Relaxed structures: HgS

In HgS, one Hg atom in 27 was replaced by Si or As. All runs used one cell of 54 atoms, in which the atoms and the lattice relaxed.

Si substituting for Hg in HgS (F-43m), 1 in 27, relaxed in r2SCAN (our DFT code):
{"group": "F-43m", "cell": {"a": 17.799}, "sites": [["Hg", "16e", 0.1667, 0.1667, 0.6667], ["Hg", "16e", 0.1672, 0.1672, 0.3328], ["Hg", "24f", 0, 0, 0.3361], ["Hg", "48h", 0.0036, 0.1676, 0.8324], ["S", "4d", 0.25, 0.25, 0.75], ["S", "16e", 0.0705, 0.0705, 0.0705], ["S", "16e", 0.0839, 0.0839, 0.4161], ["S", "24g", 0.0827, 0.25, 0.25], ["S", "48h", 0.0824, 0.0824, 0.7493], ["Si", "4a", 0, 0, 0]]}

Si substituting for Hg in HgS (F-43m), 1 in 27, relaxed in PBEsol (our DFT code):
{"group": "F-43m", "cell": {"a": 17.633}, "sites": [["Hg", "16e", 0.1667, 0.1667, 0.6667], ["Hg", "16e", 0.1671, 0.1671, 0.3329], ["Hg", "24f", 0, 0, 0.3357], ["Hg", "48h", 0.0031, 0.1674, 0.8326], ["S", "4d", 0.25, 0.25, 0.75], ["S", "16e", 0.0715, 0.0715, 0.0715], ["S", "16e", 0.0838, 0.0838, 0.4162], ["S", "24g", 0.0827, 0.25, 0.25], ["S", "48h", 0.0825, 0.0825, 0.7493], ["Si", "4a", 0, 0, 0]]}

Si substituting for Hg in HgS (F-43m), 1 in 27, relaxed in BEEF-vdW (VASP):
{"group": "F-43m", "cell": {"a": 18.209}, "sites": [["Hg", "16e", 0.1668, 0.1668, 0.6668], ["Hg", "16e", 0.1675, 0.1675, 0.3325], ["Hg", "24f", 0, 0, 0.3366], ["Hg", "48h", 0.0043, 0.1675, 0.8325], ["S", "4d", 0.25, 0.25, 0.75], ["S", "16e", 0.0692, 0.0692, 0.0692], ["S", "16e", 0.084, 0.084, 0.416], ["S", "24g", 0.0824, 0.25, 0.25], ["S", "48h", 0.0823, 0.0823, 0.749], ["Si", "4a", 0, 0, 0]]}

Si substituting for Hg in HgS (F-43m), 1 in 27, relaxed in r2SCAN+D3(BJ)-ATM (our DFT code):
{"group": "F-43m", "cell": {"a": 17.725}, "sites": [["Hg", "16e", 0.1667, 0.1667, 0.6667], ["Hg", "16e", 0.1671, 0.1671, 0.3329], ["Hg", "24f", 0, 0, 0.3359], ["Hg", "48h", 0.0032, 0.1675, 0.8325], ["S", "4d", 0.25, 0.25, 0.75], ["S", "16e", 0.0707, 0.0707, 0.0707], ["S", "16e", 0.0839, 0.0839, 0.4161], ["S", "24g", 0.0828, 0.25, 0.25], ["S", "48h", 0.0824, 0.0824, 0.7494], ["Si", "4a", 0, 0, 0]]}

Si substituting for Hg in HgS (F-43m), 1 in 27, relaxed in LDA (CP2K):
{"group": "F-43m", "cell": {"a": 17.492}, "sites": [["Hg", "16e", 0.1667, 0.1667, 0.6667], ["Hg", "16e", 0.1672, 0.1672, 0.3328], ["Hg", "24f", 0, 0, 0.3356], ["Hg", "48h", 0.0025, 0.1669, 0.8331], ["S", "4d", 0.25, 0.25, 0.75], ["S", "16e", 0.0717, 0.0717, 0.0717], ["S", "16e", 0.0838, 0.0838, 0.4162], ["S", "24g", 0.0826, 0.25, 0.25], ["S", "48h", 0.0825, 0.0825, 0.7494], ["Si", "4a", 0, 0, 0]]}

As substituting for Hg in HgS (F-43m), 1 in 27, relaxed in r2SCAN (our DFT code):
{"group": "F-43m", "cell": {"a": 17.819}, "sites": [["As", "4a", 0, 0, 0], ["Hg", "16e", 0.1663, 0.1663, 0.3337], ["Hg", "16e", 0.1669, 0.1669, 0.6669], ["Hg", "24f", 0, 0, 0.3347], ["Hg", "48h", 0.0022, 0.1681, 0.8319], ["S", "4d", 0.25, 0.25, 0.75], ["S", "16e", 0.081, 0.081, 0.081], ["S", "16e", 0.0834, 0.0834, 0.4166], ["S", "24g", 0.0835, 0.25, 0.25], ["S", "48h", 0.083, 0.083, 0.7494]]}

As substituting for Hg in HgS (F-43m), 1 in 27, relaxed in PBEsol (our DFT code):
{"group": "F-43m", "cell": {"a": 17.658}, "sites": [["As", "4a", 0, 0, 0], ["Hg", "16e", 0.1663, 0.1663, 0.3337], ["Hg", "16e", 0.1669, 0.1669, 0.6669], ["Hg", "24f", 0, 0, 0.3346], ["Hg", "48h", 0.0022, 0.1679, 0.8321], ["S", "4d", 0.25, 0.25, 0.75], ["S", "16e", 0.0814, 0.0814, 0.0814], ["S", "16e", 0.0834, 0.0834, 0.4166], ["S", "24g", 0.0834, 0.25, 0.25], ["S", "48h", 0.083, 0.083, 0.7493]]}

As substituting for Hg in HgS (F-43m), 1 in 27, relaxed in BEEF-vdW (VASP):
{"group": "F-43m", "cell": {"a": 18.222}, "sites": [["As", "4a", 0, 0, 0], ["Hg", "16e", 0.1663, 0.1663, 0.3337], ["Hg", "16e", 0.1669, 0.1669, 0.6669], ["Hg", "24f", 0, 0, 0.3347], ["Hg", "48h", 0.0023, 0.1679, 0.8321], ["S", "4d", 0.25, 0.25, 0.75], ["S", "16e", 0.0798, 0.0798, 0.0798], ["S", "16e", 0.0833, 0.0833, 0.4167], ["S", "24g", 0.0834, 0.25, 0.25], ["S", "48h", 0.083, 0.083, 0.7494]]}

As substituting for Hg in HgS (F-43m), 1 in 27, relaxed in r2SCAN+D3(BJ)-ATM (our DFT code):
{"group": "F-43m", "cell": {"a": 17.748}, "sites": [["As", "4a", 0, 0, 0], ["Hg", "16e", 0.1663, 0.1663, 0.3337], ["Hg", "16e", 0.1668, 0.1668, 0.6669], ["Hg", "24f", 0, 0, 0.3347], ["Hg", "48h", 0.0021, 0.168, 0.832], ["S", "4d", 0.25, 0.25, 0.75], ["S", "16e", 0.0811, 0.0811, 0.0811], ["S", "16e", 0.0834, 0.0834, 0.4166], ["S", "24g", 0.0836, 0.25, 0.25], ["S", "48h", 0.0829, 0.0829, 0.7494]]}

As substituting for Hg in HgS (F-43m), 1 in 27, relaxed in LDA (CP2K):
{"group": "F-43m", "cell": {"a": 17.524}, "sites": [["As", "4a", 0, 0, 0], ["Hg", "16e", 0.1664, 0.1664, 0.3336], ["Hg", "16e", 0.1669, 0.1669, 0.6669], ["Hg", "24f", 0, 0, 0.3346], ["Hg", "48h", 0.0021, 0.1678, 0.8322], ["S", "4d", 0.25, 0.25, 0.75], ["S", "16e", 0.0818, 0.0818, 0.0818], ["S", "16e", 0.0834, 0.0834, 0.4166], ["S", "24g", 0.0834, 0.25, 0.25], ["S", "48h", 0.083, 0.083, 0.7492]]}
